Trigonal InAu2ZnGa from first principles

This crystal was modelled from MgAu2ZnAl (P3m1) by replacing Al by Ga, then replacing Mg by In.

How was it computed?
PBEsol: plane-wave DFT (our DFT code), gave the structure
HSE03: hybrid DFT (our DFT code), relaxed for itself
PET-MAD-S 1.6: machine-learned potential, relaxed for itself
r2SCAN: meta-GGA DFT (our DFT code), relaxed for itself

Computing times, on virtual CPUs of a shared Intel Xeon server
Method | k-points | One run
PBEsol (our DFT code) | 9×9×7 | 2.1 min on 1 CPU
r2SCAN (our DFT code) | 9×9×7 | 96 s on 1 CPU
HSE03 (our DFT code) | 7×7×6 | 2.7 min on 4 CPUs
RPA@r2SCAN (VASP) | n/a | not given
PET-MAD-S 1.6 | n/a | under 1 s on 1 CPU
One run is the wall time to compute the 5-atom cell from scratch, at fixed geometry with those k-points, plus any analysis of its bands, orbitals and charges, which differs between methods. The RPA's time for a cell covers about twenty starts of its program, on the primitive cell and several k-meshes, which count as one run.

The cell's proportions changed by 25% as it relaxed. PBEsol: This metal's shear constants change too much with the k-mesh or smearing to give. HSE03 tends to make a metal's bands too wide and its moments too large, so a GGA is often nearer to measurement. HSE03 is the screened hybrid HSE with about the range that was first printed for it, which is shorter than HSE06's. The density of states is a broadened average over interpolated bands, and can be 20% or more from the value at the Fermi level itself.

What does the calculation predict?
Formation energy (eV/atom): PBEsol gives −0.161, PET-MAD-S 1.6 gives −0.181, r2SCAN gives −0.188
Volume per atom (Å³): PBEsol gives 19.60, HSE03 gives 19.85, PET-MAD-S 1.6 gives 19.92, r2SCAN gives 20.05
Bulk modulus (GPa): PET-MAD-S 1.6 gives 74
Density of states at E_F (states/eV per atom): PBEsol gives 0.34, HSE03 gives 0.27, r2SCAN gives 0.31
Highest phonon at Γ (cm⁻¹): PBEsol gives 159, PET-MAD-S 1.6 gives 163, r2SCAN gives 158

It has no band gap in PBEsol. It has none in HSE03 either. BEEF-vdW in the program VASP disagrees on the volume per atom, giving 22.07 Å³.

What is known of its stability?
At 0 K, PET-MAD-S 1.6 finds a vibration that is very soft or unstable. The RPA's numerical error is about 5 meV per atom in a crystal with a clear gap and 15 in one without, or at times three times that, so it doesn't resolve smaller differences. In RPA@r2SCAN (VASP), at the PBEsol geometry and so with some strain energy, this crystal's formation energy from the elements is −0.136 eV/atom.

Where are the atoms?
The crystal is trigonal, P3m1 (No. 156), with a = 4.303 Å, c = 6.111 Å. Its sites are In 1a (0, 0, 0.004); Ga 1c (2/3, 1/3, 0.361); Zn 1b (1/3, 2/3, 0.661); Au 1b (1/3, 2/3, 0.234), 1c (2/3, 1/3, 0.784).